Relaxed structures: CIN

In CIN, every I atom was replaced by F or Br. Each began in the structure of CIN, and the atoms and the lattice relaxed within its symmetry.

CIN (Pmmn), relaxed in rVV10 (Quantum ESPRESSO) (doubtful: it relaxed to a cell whose proportions differ from the given one's by over 8%):
{"group": "Pmmn", "origin": 2, "cell": {"a": 4.257, "b": 6.058, "c": 5.897}, "sites": [["C", "2a", 0.25, 0.25, 0.4933], ["I", "2a", 0.25, 0.25, 0.1479], ["N", "2a", 0.25, 0.25, 0.6921]]}

CIN (Pmmn), relaxed in PBEsol+D3(BJ)-ATM (our DFT code):
{"group": "Pmmn", "origin": 2, "cell": {"a": 4.214, "b": 6.016, "c": 5.769}, "sites": [["C", "2a", 0.25, 0.25, 0.4905], ["I", "2a", 0.25, 0.25, 0.1415], ["N", "2a", 0.25, 0.25, 0.6926]]}

CIN (Pmmn), relaxed in vdW-DF3-opt1 (Quantum ESPRESSO):
{"group": "Pmmn", "origin": 2, "cell": {"a": 4.247, "b": 6.053, "c": 5.831}, "sites": [["C", "2a", 0.25, 0.25, 0.4935], ["I", "2a", 0.25, 0.25, 0.1464], ["N", "2a", 0.25, 0.25, 0.6945]]}

CIN (Pmmn), relaxed in r2SCAN+D3(BJ)-ATM (our DFT code):
{"group": "Pmmn", "origin": 2, "cell": {"a": 4.395, "b": 6.156, "c": 5.925}, "sites": [["C", "2a", 0.25, 0.25, 0.4905], ["I", "2a", 0.25, 0.25, 0.1526], ["N", "2a", 0.25, 0.25, 0.686]]}

CIN (Pmmn), relaxed in LDA (CP2K):
{"group": "Pmmn", "origin": 2, "cell": {"a": 4.3, "b": 5.968, "c": 5.753}, "sites": [["C", "2a", 0.25, 0.25, 0.4938], ["I", "2a", 0.25, 0.25, 0.1414], ["N", "2a", 0.25, 0.25, 0.6964]]}

CFN (Pmmn), relaxed in rVV10 (Quantum ESPRESSO):
{"group": "Pmmn", "origin": 2, "cell": {"a": 4.199, "b": 4.459, "c": 5.338}, "sites": [["C", "2a", 0.25, 0.25, 0.4185], ["F", "2a", 0.25, 0.25, 0.1801], ["N", "2a", 0.25, 0.25, 0.6376]]}

CFN (Pmmn), relaxed in r2SCAN+D3(BJ) (our DFT code):
{"group": "Pmmn", "origin": 2, "cell": {"a": 4.24, "b": 4.452, "c": 5.401}, "sites": [["C", "2a", 0.25, 0.25, 0.4252], ["F", "2a", 0.25, 0.25, 0.1942], ["N", "2a", 0.25, 0.25, 0.6394]]}

CFN (Pmmn), relaxed in vdW-DF3-opt1 (Quantum ESPRESSO):
{"group": "Pmmn", "origin": 2, "cell": {"a": 4.157, "b": 4.376, "c": 5.348}, "sites": [["C", "2a", 0.25, 0.25, 0.4222], ["F", "2a", 0.25, 0.25, 0.1856], ["N", "2a", 0.25, 0.25, 0.6409]]}

CFN (Pmmn), relaxed in r2SCAN+D3(BJ)-ATM (our DFT code):
{"group": "Pmmn", "origin": 2, "cell": {"a": 4.255, "b": 4.453, "c": 5.42}, "sites": [["C", "2a", 0.25, 0.25, 0.4254], ["F", "2a", 0.25, 0.25, 0.1952], ["N", "2a", 0.25, 0.25, 0.6388]]}

CBrN (Pmmn), relaxed in rVV10 (Quantum ESPRESSO):
{"group": "Pmmn", "origin": 2, "cell": {"a": 3.922, "b": 5.663, "c": 5.719}, "sites": [["Br", "2a", 0.25, 0.25, 0.1406], ["C", "2a", 0.25, 0.25, 0.4568], ["N", "2a", 0.25, 0.25, 0.6617]]}

CBrN (Pmmn), relaxed in PBEsol+D3(BJ)-ATM (our DFT code):
{"group": "Pmmn", "origin": 2, "cell": {"a": 3.967, "b": 5.651, "c": 5.608}, "sites": [["Br", "2a", 0.25, 0.25, 0.1375], ["C", "2a", 0.25, 0.25, 0.4557], ["N", "2a", 0.25, 0.25, 0.6635]]}

CBrN (Pmmn), relaxed in vdW-DF3-opt1 (Quantum ESPRESSO):
{"group": "Pmmn", "origin": 2, "cell": {"a": 3.896, "b": 5.626, "c": 5.668}, "sites": [["Br", "2a", 0.25, 0.25, 0.1401], ["C", "2a", 0.25, 0.25, 0.4569], ["N", "2a", 0.25, 0.25, 0.6635]]}

CBrN (Pmmn), relaxed in r2SCAN+D3(BJ)-ATM (our DFT code):
{"group": "Pmmn", "origin": 2, "cell": {"a": 4.024, "b": 5.702, "c": 5.758}, "sites": [["Br", "2a", 0.25, 0.25, 0.1461], ["C", "2a", 0.25, 0.25, 0.4549], ["N", "2a", 0.25, 0.25, 0.656]]}

CBrN (Pmmn), relaxed in LDA (CP2K) (doubtful: it relaxed to a cell whose proportions differ from the given one's by over 8%):
{"group": "Pmmn", "origin": 2, "cell": {"a": 3.905, "b": 5.45, "c": 5.604}, "sites": [["Br", "2a", 0.25, 0.25, 0.1368], ["C", "2a", 0.25, 0.25, 0.4548], ["N", "2a", 0.25, 0.25, 0.6629]]}

CBrN (Pmmn), held on the lattice of CIN, relaxed in HSE06+D3 (VASP):
{"group": "Pmmn", "origin": 2, "cell": {"a": 4.51, "b": 6.546, "c": 5.876}, "sites": [["Br", "2a", 0.25, 0.25, 0.1611], ["C", "2a", 0.25, 0.25, 0.464], ["N", "2a", 0.25, 0.25, 0.6609]]}

CBrN (Pmmn), held on the lattice of CIN, relaxed in rVV10 (Quantum ESPRESSO) (doubtful: it relaxed to a cell whose proportions differ from the given one's by over 8%):
{"group": "Pmmn", "origin": 2, "cell": {"a": 4.258, "b": 6.059, "c": 5.897}, "sites": [["Br", "2a", 0.25, 0.25, 0.1437], ["C", "2a", 0.25, 0.25, 0.4512], ["N", "2a", 0.25, 0.25, 0.65]]}

CBrN (Pmmn), held on the lattice of CIN, relaxed in r2SCAN+D3(BJ) (our DFT code):
{"group": "Pmmn", "origin": 2, "cell": {"a": 4.375, "b": 6.129, "c": 5.925}, "sites": [["Br", "2a", 0.25, 0.25, 0.1512], ["C", "2a", 0.25, 0.25, 0.452], ["N", "2a", 0.25, 0.25, 0.6475]]}

CBrN (Pmmn), held on the lattice of CIN, relaxed in PBEsol+D3(BJ)-ATM (our DFT code):
{"group": "Pmmn", "origin": 2, "cell": {"a": 4.214, "b": 6.016, "c": 5.77}, "sites": [["Br", "2a", 0.25, 0.25, 0.1415], ["C", "2a", 0.25, 0.25, 0.4511], ["N", "2a", 0.25, 0.25, 0.6533]]}

CBrN (Pmmn), held on the lattice of CIN, relaxed in vdW-DF3-opt1 (Quantum ESPRESSO):
{"group": "Pmmn", "origin": 2, "cell": {"a": 4.247, "b": 6.053, "c": 5.831}, "sites": [["Br", "2a", 0.25, 0.25, 0.1436], ["C", "2a", 0.25, 0.25, 0.4522], ["N", "2a", 0.25, 0.25, 0.6532]]}

CBrN (Pmmn), held on the lattice of CIN, relaxed in r2SCAN+D3(BJ)-ATM (our DFT code):
{"group": "Pmmn", "origin": 2, "cell": {"a": 4.398, "b": 6.154, "c": 5.926}, "sites": [["Br", "2a", 0.25, 0.25, 0.1518], ["C", "2a", 0.25, 0.25, 0.4525], ["N", "2a", 0.25, 0.25, 0.6481]]}

CBrN (Pmmn), held on the lattice of CIN, relaxed in LDA (CP2K):
{"group": "Pmmn", "origin": 2, "cell": {"a": 4.301, "b": 5.967, "c": 5.753}, "sites": [["Br", "2a", 0.25, 0.25, 0.1375], ["C", "2a", 0.25, 0.25, 0.448], ["N", "2a", 0.25, 0.25, 0.6508]]}
